Relaxed structures: Ga2Al2NP3

One point defect at a time was put into Ga2Al2NP3: N-on-Al antisite (next to 4 P); P-on-Ga antisite (next to 1 N). The perfect cell has 32 atoms. Its lattice was held, and the atoms relaxed.

A neutral N-on-Al antisite (next to 4 P) in Ga2Al2NP3 (P3m1), 32-atom cell, spin-polarized, relaxed in r2SCAN:
{"group": "P3m1", "cell": {"a": 7.351, "c": 12.151}, "sites": [["Al", "1c", "2/3", "1/3", 0.7264], ["Al", "3d", 0.1634, 0.3268, 0.723], ["Al", "3d", 0.5018, 0.0036, 0.995], ["Ga", "1a", 0, 0, 0.5248], ["Ga", "1c", "2/3", "1/3", 0.2576], ["Ga", "3d", 0.1618, 0.3236, 0.2614], ["Ga", "3d", 0.5006, 0.0012, 0.5294], ["N", "1a", 0, 0, 0.6862], ["N", "1a", 0, 0, 0.9421], ["N", "3d", 0.5012, 0.0023, 0.6915], ["P", "1a", 0, 0, 0.1845], ["P", "1c", "2/3", "1/3", 0.4533], ["P", "1c", "2/3", "1/3", 0.9211], ["P", "3d", 0.0041, 0.502, 0.1898], ["P", "3d", 0.1421, 0.2842, 0.9191], ["P", "3d", 0.1678, 0.3357, 0.4561]]}

A neutral N-on-Al antisite (next to 4 P) in Ga2Al2NP3 (P3m1), 32-atom cell, spin-polarized, relaxed in PBEsol:
{"group": "P3m1", "cell": {"a": 7.337, "c": 12.134}, "sites": [["Al", "1c", "2/3", "1/3", 0.7271], ["Al", "3d", 0.0003, 0.5001, 0.9935], ["Al", "3d", 0.164, 0.3279, 0.7235], ["Ga", "1a", 0, 0, 0.5262], ["Ga", "1c", "2/3", "1/3", 0.2571], ["Ga", "3d", 0.161, 0.3219, 0.2617], ["Ga", "3d", 0.5008, 0.0016, 0.5303], ["N", "1a", 0, 0, 0.6873], ["N", "1a", 0, 0, 0.9418], ["N", "3d", 0.501, 0.002, 0.6923], ["P", "1a", 0, 0, 0.1799], ["P", "1c", "2/3", "1/3", 0.4527], ["P", "1c", "2/3", "1/3", 0.922], ["P", "3d", 0.005, 0.5025, 0.1893], ["P", "3d", 0.1415, 0.2831, 0.9196], ["P", "3d", 0.1677, 0.3355, 0.4558]]}

A neutral P-on-Ga antisite (next to 1 N) in Ga2Al2NP3 (P3m1), 32-atom cell, relaxed in r2SCAN:
{"group": "P3m1", "cell": {"a": 7.351, "c": 12.151}, "sites": [["Al", "1a", 0, 0, 0.9895], ["Al", "1c", "2/3", "1/3", 0.7275], ["Al", "3d", 0.0036, 0.5018, 0.9916], ["Al", "3d", 0.1763, 0.3526, 0.718], ["Ga", "1c", "2/3", "1/3", 0.2574], ["Ga", "3d", 0.1647, 0.3295, 0.2627], ["Ga", "3d", 0.5016, 0.0032, 0.5282], ["N", "1a", 0, 0, 0.6655], ["N", "3d", 0.0069, 0.5034, 0.6884], ["P", "1a", 0, 0, 0.1863], ["P", "1a", 0, 0, 0.5259], ["P", "1c", "2/3", "1/3", 0.4531], ["P", "1c", "2/3", "1/3", 0.9227], ["P", "3d", 0.0031, 0.5016, 0.1898], ["P", "3d", 0.1633, 0.3267, 0.4607], ["P", "3d", 0.166, 0.3321, 0.9153]]}

A neutral P-on-Ga antisite (next to 1 N) in Ga2Al2NP3 (P3m1), 32-atom cell, relaxed in PBEsol:
{"group": "P3m1", "cell": {"a": 7.337, "c": 12.134}, "sites": [["Al", "1a", 0, 0, 0.99], ["Al", "1c", "2/3", "1/3", 0.727], ["Al", "3d", 0.0041, 0.5021, 0.9916], ["Al", "3d", 0.1751, 0.3502, 0.717], ["Ga", "1c", "2/3", "1/3", 0.2564], ["Ga", "3d", 0.1647, 0.3294, 0.2633], ["Ga", "3d", 0.5024, 0.0047, 0.5289], ["N", "1a", 0, 0, 0.6663], ["N", "3d", 0.0048, 0.5024, 0.689], ["P", "1a", 0, 0, 0.1867], ["P", "1a", 0, 0, 0.5259], ["P", "1c", "2/3", "1/3", 0.4518], ["P", "1c", "2/3", "1/3", 0.9227], ["P", "3d", 0.0038, 0.5019, 0.1898], ["P", "3d", 0.1634, 0.3267, 0.4609], ["P", "3d", 0.1659, 0.3317, 0.9146]]}
